Computed properties of Ga2Al2N3Sb (C2)

This crystal was derived from Ga2Al2As3Sb (C2; itself made from GaAs by substitution) by replacing As by N.

Method
Our DFT code relaxed the cell in r2SCAN, with our DFT code's soft PAW datasets, plane waves to 500 eV, Gaussian smearing of 0.1 eV. A copy was also relaxed with PBEsol (our DFT code), the machine-learned potential PET-OMAD-S and the hybrid HSE06 (our DFT code).

Computing times, on virtual CPUs of a shared AMD EPYC server
Method | k-points | One run
r2SCAN (our DFT code) | 9×9×9 | 3.4 min on 1 CPU
PBEsol (our DFT code) | 9×9×9 | 1.9 min on 1 CPU
r2SCAN+D3(BJ) (VASP) | 9×9×9 | not given
HSE06 (our DFT code) | 9×9×9 | 82 s on 8 CPUs
PET-OMAD-S | n/a | under 1 s on 1 CPU
One run is the wall time to compute the 8-atom cell from scratch, at fixed geometry with those k-points, plus any analysis of its bands, orbitals and charges, which differs between methods.

The density of states is a broadened average over interpolated bands, and can be 20% or more from the value at the Fermi level itself.

Structure
The crystal is monoclinic (C2). Its primitive cell in extended XYZ format, in Å:
8
Lattice="2.4819 5.2237 -0.1027 -2.4819 5.2237 -0.1027 0 -2.1769 4.4491" pbc="T T T"
Al -0.395 0.574 1.95
Al -0.395 7.696 2.294
Ga -0.842 4.843 3.644
Ga -0.842 3.428 0.6
N -1.953 4.135 2.122
N 0.641 2.04 1.115
N 0.641 6.23 3.129
Sb 0.663 5.224 -0.103

Properties
Property | r2SCAN | PBEsol | PET-OMAD-S | HSE06
Formation energy (eV/atom) | −0.427 | −0.370 | −0.402 | −0.346
Volume per atom (Å³) | 14.28 | 14.18 | 14.26 | 14.20
Bulk modulus (GPa) | n/a | 126 | 128 | n/a
Density of states at E_F (states/eV per atom) | 0.03 | 0.06 | n/a | n/a
Shear modulus (GPa) | n/a | 64 | 67 | n/a
Debye temperature from elasticity (K) | n/a | 480 | 492 | n/a
Highest phonon at Γ (cm⁻¹) | 624 | 625 | 615 | 628

It has no band gap in r2SCAN, and the states at the Fermi level are mainly Sb p and N p.

Stability
At 0 K, r2SCAN finds no imaginary vibration at the zone centre.